Crystal record: Co3RhCu3Al (R3m)

Co3RhCu3Al was modelled from Ru3IrCu3Al (R3m; itself made from Cu3Al by substitution) by replacing Ir by Rh, then replacing Ru by Co.

We optimised the atoms and lattice with plane-wave PBE in VASP, keeping the symmetry. For comparison we relaxed it with the machine-learned potential PET-OMat-S.

Computing times, on virtual CPUs of a shared server
Method | k-points | One run
PBE (VASP) | 10×10×10 | 3.1 min on 12 CPUs
PET-OMat-S | n/a | under 1 s on 1 CPU
One run is the wall time to compute the 8-atom cell from scratch, at fixed geometry with those k-points, plus any analysis of its bands, orbitals and charges, which differs between methods.

The density of states is a broadened average over interpolated bands, and can be 20% or more from the value at the Fermi level itself. Bulk Co3RhCu3Al was computed with parallel spins. At its relaxed geometry under PBE, one antiparallel start ends about 125 meV per magnetic atom higher, and no other order was tried.

Formation energy (eV/atom): PBE gives 0.007, PET-OMat-S gives 0.002
Spin moment per atom (μB): PBE gives 0.60
Volume per atom (Å³): PBE gives 12.12, PET-OMat-S gives 12.04
Density of states at E_F (states/eV per atom): PBE gives 0.85

It has no band gap in PBE, and the states at the Fermi level are mainly Co d.

At 0 K, PET-OMat-S finds almost no stiffness against one strain.

The crystal is trigonal (R3m). Its primitive cell in JSON:
{"lattice_angstrom": [[-4.1007, 0.0, 0.0], [2.0503, -3.5513, 0.0], [2.0503, 1.1838, 6.6596]], "species": ["Al", "Cu", "Cu", "Cu", "Co", "Co", "Co", "Rh"], "fractional": [[0.9989, 0.9994, 0.9983], [0.2573, 0.6287, 0.886], [0.5048, 0.7524, 0.2572], [0.2416, 0.1208, 0.3624], [0.4977, 0.2488, 0.7465], [0.7571, 0.8785, 0.6356], [0.7421, 0.3711, 0.1132], [0.0005, 0.5003, 0.5008]]}